Relaxed structures: Ga4Al4P5As3

One point defect at a time was put into Ga4Al4P5As3: P-on-Ga antisite (site 2 of 4); P interstitial; As interstitial. The perfect cell has 32 atoms. Its lattice was held, and the atoms relaxed.

A neutral P-on-Ga antisite (site 2 of 4) in Ga4Al4P5As3 (Pmm2), 32-atom cell, spin-polarized, relaxed in r2SCAN (VASP):
32
Lattice="7.8405 0 0 0 -7.8404 0 -3.9203 0 -11.0614" pbc="T T T"
As 0 -5.872 -9.702
As 3.92 -5.875 -9.697
As 0 -1.968 -9.702
As 3.92 -1.965 -9.697
Al -1.959 -5.834 -8.258
Al 1.959 -5.834 -8.258
Al -1.959 -2.006 -8.258
Al 1.959 -2.006 -8.258
P -1.955 -3.92 -6.875
P 1.955 -3.92 -6.875
As -1.916 0 -6.851
As 1.916 0 -6.851
Ga 0 -3.92 -5.509
Ga 3.92 -3.92 -5.534
Ga 0 0 -5.369
P 3.92 0 -5.399
P 0 -5.851 -4.107
P 3.92 -5.825 -4.141
P 0 -1.989 -4.107
P 3.92 -2.015 -4.141
Al 1.965 -5.868 -2.783
Al 5.875 -5.868 -2.783
Al 1.965 -1.972 -2.783
Al 5.875 -1.972 -2.783
P 1.962 -3.92 -1.436
P 5.879 -3.92 -1.436
P 1.965 0 -1.449
P 5.876 0 -1.449
Ga 0 -3.92 -0.092
Ga 3.92 -3.92 -0.1
Ga 0 0 -0.091
Ga 3.92 0 -0.083

A neutral P-on-Ga antisite (site 2 of 4) in Ga4Al4P5As3 (Pmm2), 32-atom cell, spin-polarized, relaxed in PBEsol (VASP):
32
Lattice="7.8349 0 0 0 -7.8358 0 -3.9175 0 -11.0477" pbc="T T T"
As 0 -5.871 -9.693
As 3.917 -5.869 -9.694
As 0 -1.965 -9.693
As 3.917 -1.966 -9.694
Al -1.96 -5.829 -8.244
Al 1.96 -5.829 -8.244
Al -1.96 -2.007 -8.244
Al 1.96 -2.007 -8.244
P -1.953 -3.918 -6.857
P 1.953 -3.918 -6.857
As -1.92 0 -6.827
As 1.92 0 -6.827
Ga 0 -3.918 -5.498
Ga 3.917 -3.918 -5.529
P 3.917 0 -5.392
Ga 0 0 -5.349
P 3.917 -5.835 -4.152
P 3.917 -2.001 -4.152
P 0 -5.844 -4.102
P 0 -1.992 -4.102
Al 1.967 -5.867 -2.782
Al 5.867 -5.867 -2.782
Al 1.967 -1.969 -2.782
Al 5.867 -1.969 -2.782
P 1.965 -3.918 -1.436
P 5.87 -3.918 -1.436
P 1.963 0 -1.444
P 5.872 0 -1.444
Ga 0 -3.918 -0.104
Ga 3.917 -3.918 -0.1
Ga 0 0 -0.093
Ga 3.917 0 -0.087

A neutral P interstitial in Ga4Al4P5As3 (Pmm2), 32-atom cell, relaxed in r2SCAN (VASP):
33
Lattice="7.8405 0 0 0 -7.8404 0 -3.9203 0 -11.0614" pbc="T T T"
As 3.933 -5.85 -9.698
As 3.933 -1.956 -9.698
P -0.604 -7.823 -9.592
As 0.068 -5.516 -9.47
As 0.068 -2.291 -9.47
Al -1.999 -5.825 -8.197
Al 2.065 -5.772 -8.152
Al -1.999 -1.982 -8.197
Al 2.065 -2.034 -8.152
As -2.06 -7.823 -6.788
As 1.936 -7.823 -6.849
P -2.08 -3.903 -6.828
P 2.016 -3.903 -6.749
Ga -0.069 -3.903 -5.598
Ga -0.052 -7.823 -5.451
Ga 3.85 -7.823 -5.35
Ga 3.917 -3.903 -5.387
P -0.063 -5.812 -4.211
P -0.063 -1.994 -4.211
P 3.875 -5.85 -4.052
P 3.875 -1.956 -4.052
Al 1.851 -5.801 -2.869
Al 1.851 -2.006 -2.869
Al 5.881 -5.843 -2.825
Al 5.881 -1.963 -2.825
P 1.71 -7.823 -1.689
P 5.932 -7.823 -1.527
P 1.876 -3.903 -1.459
P 5.898 -3.903 -1.475
Ga 3.785 -7.823 -0.691
Ga 3.894 -3.903 -0.262
Ga 7.803 -3.903 -0.067
Ga 7.824 -7.823 -0.039

A neutral P interstitial in Ga4Al4P5As3 (Pmm2), 32-atom cell, relaxed in PBEsol (VASP):
33
Lattice="7.8349 0 0 0 -7.8358 0 -3.9175 0 -11.0477" pbc="T T T"
As 3.937 -5.845 -9.694
As 3.937 -1.957 -9.694
P -0.587 -7.819 -9.504
As 0.08 -5.479 -9.481
As 0.08 -2.322 -9.481
Al -1.989 -5.823 -8.193
Al -1.989 -1.979 -8.193
Al 2.072 -5.762 -8.142
Al 2.072 -2.039 -8.142
As -2.072 -7.819 -6.776
As 1.928 -7.819 -6.846
P -2.084 -3.901 -6.82
P 2.014 -3.901 -6.726
Ga -0.076 -3.901 -5.597
Ga -0.057 -7.819 -5.452
Ga 3.915 -3.901 -5.368
Ga 3.832 -7.819 -5.335
P -0.065 -5.813 -4.217
P -0.065 -1.989 -4.217
P 3.872 -5.849 -4.044
P 3.872 -1.953 -4.044
Al 1.844 -5.802 -2.867
Al 1.844 -2 -2.867
Al 5.88 -5.852 -2.821
Al 5.88 -1.95 -2.821
P 1.709 -7.819 -1.669
P 5.922 -7.819 -1.503
P 1.858 -3.901 -1.47
P 5.906 -3.901 -1.49
Ga 3.775 -7.819 -0.639
Ga 3.889 -3.901 -0.32
Ga 7.793 -3.901 -0.072
Ga 7.816 -7.819 -0.037

A neutral As interstitial in Ga4Al4P5As3 (Pmm2), 32-atom cell, relaxed in r2SCAN (VASP) (doubtful: the cell, or its vacuum, may be too small for this result):
33
Lattice="7.8405 0 0 0 -7.8404 0 -3.9203 0 -11.0614" pbc="T T T"
As 3.878 -5.928 -9.704
As 3.878 -2.03 -9.663
As -0.042 -2.001 -9.594
As -0.042 -7.214 -9.32
As -0.042 -4.641 -9.295
Al -1.993 -5.892 -8.27
Al 1.908 -5.892 -8.27
Al -2.052 -2.065 -8.151
Al 1.968 -2.065 -8.151
P -2.076 -4.002 -6.789
P 1.992 -4.002 -6.789
As -2.083 -0.032 -6.792
As 1.999 -0.032 -6.792
Ga -0.042 -3.988 -5.556
Ga -0.042 -0.046 -5.487
Ga 3.878 -3.963 -5.387
Ga 3.878 -0.074 -5.297
P -0.042 -5.919 -4.167
P -0.042 -2.035 -4.224
P 3.878 -5.918 -4.036
P 3.878 -2.04 -4.018
Al 1.85 -2.029 -2.855
Al 5.907 -2.029 -2.855
Al 1.879 -5.928 -2.815
Al 5.877 -5.928 -2.815
P 1.827 -3.955 -1.507
P 5.929 -3.955 -1.507
P 1.817 -0.081 -1.527
P 5.94 -0.081 -1.527
Ga 3.878 -0.122 -0.469
Ga 3.878 -3.861 -0.439
Ga 7.798 -3.97 -0.042
Ga 7.798 -0.066 -0.027

A neutral As interstitial in Ga4Al4P5As3 (Pmm2), 32-atom cell, relaxed in PBEsol (VASP) (doubtful: the cell, or its vacuum, may be too small for this result):
33
Lattice="7.8349 0 0 0 -7.8358 0 -3.9175 0 -11.0477" pbc="T T T"
As 3.875 -5.926 -9.695
As 3.875 -2.032 -9.658
As -0.042 -1.983 -9.627
As -0.042 -7.21 -9.279
As -0.042 -4.604 -9.241
Al -2.002 -5.887 -8.25
Al 1.917 -5.887 -8.25
Al -2.04 -2.07 -8.156
Al 1.956 -2.07 -8.156
P -2.076 -3.997 -6.777
P 1.992 -3.997 -6.777
As -2.087 -0.039 -6.785
As 2.003 -0.039 -6.785
Ga -0.042 -3.985 -5.556
Ga -0.042 -0.05 -5.489
Ga 3.875 -3.955 -5.373
Ga 3.875 -0.084 -5.276
P -0.042 -5.917 -4.179
P -0.042 -2.035 -4.228
P 3.875 -5.915 -4.038
P 3.875 -2.044 -3.999
Al 1.873 -5.925 -2.819
Al 5.877 -5.925 -2.819
Al 1.844 -2.03 -2.845
Al 5.907 -2.03 -2.845
P 1.821 -3.961 -1.501
P 5.93 -3.961 -1.501
P 1.809 -0.076 -1.524
P 5.942 -0.076 -1.524
Ga 3.875 -0.098 -0.475
Ga 3.875 -3.877 -0.438
Ga 7.793 -3.971 -0.042
Ga 7.793 -0.067 -0.028
